Relaxed structures: Ca5PdAg4

Films of Ca5PdAg4 with (101) faces were cut to different thicknesses. Each has the bulk's composition, and bare surfaces. Indices refer to the conventional cell of the ordered crystal (P4/mmm). On the cubic axes of the simpler crystal in which Pd and Ag aren't told apart, (101) is of the type {510}. The in-plane lattice was held at the bulk's, and all atoms relaxed.

The (101) surface of Ca5PdAg4 (P4/mmm), 3.5 Å film, relaxed in r2SCAN:
10
Lattice="18.6635 0 0 0 3.6391 0 0 0 15.8816" pbc="T T F"
Ag 1.259 1.82 6.518
Ca 10.115 0 6.557
Ag 6.066 1.82 7.088
Ca 3.641 0 7.199
Ca 17.953 0 7.941
Pd 8.621 1.82 7.941
Ca 13.601 0 8.683
Ag 11.177 1.82 8.793
Ca 7.127 0 9.325
Ag 15.983 1.82 9.363

The (101) surface of Ca5PdAg4 (P4/mmm), 3.5 Å film, relaxed in PBEsol:
10
Lattice="18.4359 0 0 0 3.5976 0 0 0 15.8816" pbc="T T F"
Ca 9.952 0 6.516
Ag 1.233 1.799 6.51
Ag 5.958 1.799 7.182
Ca 3.56 0 7.276
Ca 17.734 0 7.941
Pd 8.516 1.799 7.941
Ca 13.472 0 8.606
Ag 11.074 1.799 8.7
Ca 7.08 0 9.365
Ag 15.799 1.799 9.372

The (101) surface of Ca5PdAg4 (P4/mmm), 7.1 Å film, relaxed in r2SCAN:
20
Lattice="18.6635 0 0 0 3.6391 0 0 0 19.4101" pbc="T T F"
Ag 1.628 1.82 6.612
Ca 10.25 0 6.858
Ag 4.559 1.82 6.871
Ca 14.119 0 7.305
Ca 18.027 0 7.892
Ca 6.671 0 8.57
Pd 9.097 1.82 8.624
Ca 2.932 0 8.678
Ag 11.931 1.82 8.753
Ag 15.815 1.82 9.23
Ag 0.717 1.82 10.18
Ca 13.599 0 10.732
Ag 4.6 1.82 10.657
Ca 9.86 0 10.84
Pd 7.434 1.82 10.786
Ca 17.168 0 11.518
Ca 2.412 0 12.105
Ag 11.972 1.82 12.539
Ca 6.282 0 12.552
Ag 14.903 1.82 12.798

The (101) surface of Ca5PdAg4 (P4/mmm), 7.1 Å film, relaxed in PBEsol:
20
Lattice="18.4359 0 0 0 3.5976 0 0 0 19.4101" pbc="T T F"
Ag 1.594 1.799 6.679
Ca 10.124 0 6.875
Ag 4.49 1.799 6.916
Ca 13.942 0 7.327
Ca 17.789 0 7.907
Ca 6.576 0 8.581
Pd 8.989 1.799 8.634
Ca 2.892 0 8.703
Ag 11.788 1.799 8.766
Ag 15.619 1.799 9.267
Ag 0.711 1.799 10.143
Ag 4.542 1.799 10.644
Ca 13.438 0 10.707
Ca 9.754 0 10.829
Pd 7.34 1.799 10.776
Ca 16.977 0 11.503
Ca 2.388 0 12.083
Ca 6.205 0 12.535
Ag 11.84 1.799 12.494
Ag 14.736 1.799 12.731

The (101) surface of Ca5PdAg4 (P4/mmm), 10.6 Å film, relaxed in r2SCAN:
30
Lattice="18.6635 0 0 0 3.6391 0 0 0 22.9386" pbc="T T F"
Ag 1.143 1.82 6.377
Ca 10.122 0 6.86
Ag 4.906 1.82 7.196
Ca 13.973 0 7.395
Ca 17.727 0 7.8
Ca 2.71 0 8.277
Pd 8.985 1.82 8.686
Ag 11.89 1.82 8.742
Ca 6.742 0 8.961
Ag 15.657 1.82 9.315
Ag 0.64 1.82 9.883
Ag 4.327 1.82 10.157
Ca 10.038 0 10.622
Ca 13.566 0 10.987
Ca 17.242 0 11.469
Pd 7.91 1.82 11.469
Ca 2.255 0 11.951
Ca 5.782 0 12.316
Ag 11.494 1.82 12.781
Ag 15.181 1.82 13.056
Ag 0.163 1.82 13.624
Ca 9.078 0 13.977
Ag 3.931 1.82 14.197
Pd 6.835 1.82 14.253
Ca 13.111 0 14.661
Ca 16.757 0 15.138
Ca 1.848 0 15.543
Ag 10.915 1.82 15.743
Ca 5.699 0 16.079
Ag 14.677 1.82 16.562

The (101) surface of Ca5PdAg4 (P4/mmm), 10.6 Å film, relaxed in PBEsol:
30
Lattice="18.4359 0 0 0 3.5976 0 0 0 22.9386" pbc="T T F"
Ag 1.022 1.799 6.423
Ca 10.005 0 6.931
Ag 4.918 1.799 7.238
Ca 13.795 0 7.449
Ca 17.466 0 7.864
Ca 2.679 0 8.213
Pd 8.9 1.799 8.75
Ag 11.768 1.799 8.811
Ca 6.67 0 9.012
Ag 15.423 1.799 9.379
Ag 0.656 1.799 9.85
Ag 4.235 1.799 10.122
Ca 9.95 0 10.662
Ca 13.404 0 11.038
Ca 17.032 0 11.469
Pd 7.814 1.799 11.469
Ca 2.224 0 11.901
Ca 5.678 0 12.276
Ag 11.393 1.799 12.816
Ag 14.972 1.799 13.089
Ag 0.205 1.799 13.56
Ca 8.958 0 13.926
Ag 3.86 1.799 14.128
Pd 6.728 1.799 14.189
Ca 12.948 0 14.726
Ca 16.597 0 15.074
Ca 1.832 0 15.49
Ag 10.71 1.799 15.701
Ca 5.623 0 16.007
Ag 14.606 1.799 16.516

The (101) surface of Ca5PdAg4 (P4/mmm), 14.1 Å film, relaxed in r2SCAN:
40
Lattice="18.6635 0 0 0 3.6391 0 0 0 26.467" pbc="T T F"
Ag 1.649 1.82 6.583
Ca 10.13 0 6.684
Ag 4.62 1.82 6.999
Ca 14.035 0 7.209
Ca 17.916 0 7.611
Pd 8.899 1.82 8.444
Ca 2.874 0 8.638
Ag 11.86 1.82 8.565
Ca 6.593 0 8.839
Ag 15.792 1.82 9.098
Ag 0.571 1.82 9.823
Ca 9.924 0 10.397
Ag 4.568 1.82 10.613
Ca 13.574 0 10.746
Pd 7.673 1.82 11.147
Ca 17.174 0 11.36
Ca 2.173 0 12.008
Ag 11.526 1.82 12.425
Ca 5.967 0 12.702
Ag 15.051 1.82 12.927
Ag 0.059 1.82 13.54
Ca 9.143 0 13.765
Ag 3.584 1.82 14.042
Ca 12.937 0 14.46
Ca 16.6 0 15.107
Pd 7.437 1.82 15.32
Ca 1.536 0 15.721
Ag 10.542 1.82 15.854
Ca 5.186 0 16.07
Ag 14.539 1.82 16.645
Ag 17.981 1.82 17.369
Ca 8.517 0 17.628
Ca 12.236 0 17.829
Ag 3.25 1.82 17.902
Pd 6.211 1.82 18.023
Ca 15.858 0 18.856
Ca 1.075 0 19.258
Ag 10.49 1.82 19.468
Ca 4.979 0 19.783
Ag 13.461 1.82 19.884

The (101) surface of Ca5PdAg4 (P4/mmm), 14.1 Å film, relaxed in PBEsol:
40
Lattice="18.4359 0 0 0 3.5976 0 0 0 26.467" pbc="T T F"
Ca 10.02 0 6.741
Ag 1.645 1.799 6.68
Ag 4.579 1.799 7.092
Ca 13.88 0 7.269
Ca 17.702 0 7.638
Pd 8.806 1.799 8.494
Ag 11.733 1.799 8.617
Ca 2.85 0 8.705
Ca 6.518 0 8.909
Ag 15.622 1.799 9.15
Ag 0.545 1.799 9.825
Ca 9.832 0 10.422
Ag 4.523 1.799 10.662
Ca 13.425 0 10.768
Pd 7.591 1.799 11.186
Ca 16.97 0 11.386
Ca 2.134 0 12.01
Ag 11.416 1.799 12.437
Ca 5.886 0 12.742
Ag 14.862 1.799 12.929
Ag 0.064 1.799 13.538
Ca 9.04 0 13.725
Ag 3.51 1.799 14.03
Ca 12.791 0 14.457
Ca 16.392 0 15.081
Pd 7.335 1.799 15.281
Ca 1.501 0 15.699
Ag 10.402 1.799 15.805
Ca 5.093 0 16.045
Ag 14.381 1.799 16.642
Ag 17.739 1.799 17.317
Ca 8.407 0 17.558
Ca 12.075 0 17.763
Ag 3.193 1.799 17.85
Pd 6.12 1.799 17.973
Ca 15.66 0 18.829
Ca 1.046 0 19.198
Ag 10.347 1.799 19.375
Ca 4.905 0 19.726
Ag 13.281 1.799 19.787
